Computed properties of FeCoIn (I4mm)

This crystal was modelled from FeCoGa (I4mm) by replacing Ga by In.

PBEsol: plane-wave DFT (VASP), gave the structure
HSE06: hybrid DFT (our DFT code), at the PBEsol geometry
SevenNet-0: machine-learned potential, relaxed for itself

Computing times, on virtual CPUs of a shared AMD EPYC server
Method | k-points | One run
PBEsol (VASP) | 12×12×12 | not given
r2SCAN (our DFT code) | 12×12×12 | 48 s on 1 CPU
HSE06 (our DFT code) | 10×10×10 | 55 s on 6 CPUs
RPA@PBEsol (VASP) | n/a | not given
SevenNet-0 | n/a | under 1 s on 1 CPU
PBEsol+DMFT (w2dynamics) | 18×18×18 | not given
One run is the wall time to compute the 3-atom cell from scratch, at fixed geometry with those k-points, plus any analysis of its bands, orbitals and charges, which differs between methods. The RPA's time for a cell covers about twenty starts of its program, on the primitive cell and several k-meshes, which count as one run. DMFT's k-points and times are for primitive cells, which can have fewer atoms, and one run covers its bands and all the iterations of its loop.

The anisotropy is the energy with the spins across an axis, as a mean over such directions, less that with them along it. Here that axis is the crystal's main axis of symmetry. It is the spin-orbit part alone, with no dipolar or shape energy, for a perfectly ordered crystal at 0 K, from the magnetic force theorem on a finer k-mesh than the one listed (in the first method, 22×22×22). In tests on 17 metals, PBEsol gave the measured sign for 16, but came within a factor of two for only 10. HSE06 tends to make a metal's bands too wide and its moments too large, so a GGA is often nearer to measurement. Bulk FeCoIn was computed with parallel spins. At its relaxed geometry under PBEsol, one antiparallel start ends within 15 meV per magnetic atom, so the true order is left open.

Property | Method and value
Formation energy (eV/atom) | PBEsol gives 0.120, SevenNet-0 gives 0.113
Spin moment per atom (μB) | PBEsol gives 1.32, HSE06 gives 1.62
Volume per atom (Å³) | PBEsol gives 13.80, SevenNet-0 gives 14.70
Magnetocrystalline anisotropy (positive for an easy axis), in meV/atom | PBEsol gives −0.032

It has no band gap in PBEsol, and the states at the Fermi level are mainly Fe d and Co d. It has none in HSE06 either. LDA in our DFT code has no result, as it relaxes the parent to another structure. Dynamical mean-field theory (PBEsol+DMFT in w2dynamics; U = 7.3 eV and J = 0.88 eV on Co d; U = 6.6 eV and J = 0.82 eV on Fe d) describes the paramagnet at 600 K. Such results depend on U and J. The paramagnet is a bad metal, in which d electrons of Fe scatter too strongly to form quasiparticles, so it has no mass enhancement. It has unscreened d moments of up to 2.2 μB.

At 0 K, PBEsol finds no imaginary vibration at the zone centre, though SevenNet-0 finds almost no stiffness against one strain. In PBEsol it is unstable against its elements. The RPA's numerical error is about 5 meV per atom in a crystal with a clear gap and 15 in one without (40 in a magnetic metal), or at times three times that, so it doesn't resolve smaller differences. Its formation energies count from magnetic elements whose own energies can be 0.1 to 0.2 eV per atom off. In RPA@PBEsol (VASP), at the PBEsol geometry and so with some strain energy, this crystal's formation energy from the elements is 0.069 eV/atom.

Tetragonal, I4mm (No. 107), with a = 2.998 Å, c = 9.212 Å
Fe 2a (0, 0, 0.013)
Co 2a (0, 0, 0.640)
In 2a (0, 0, 0.324)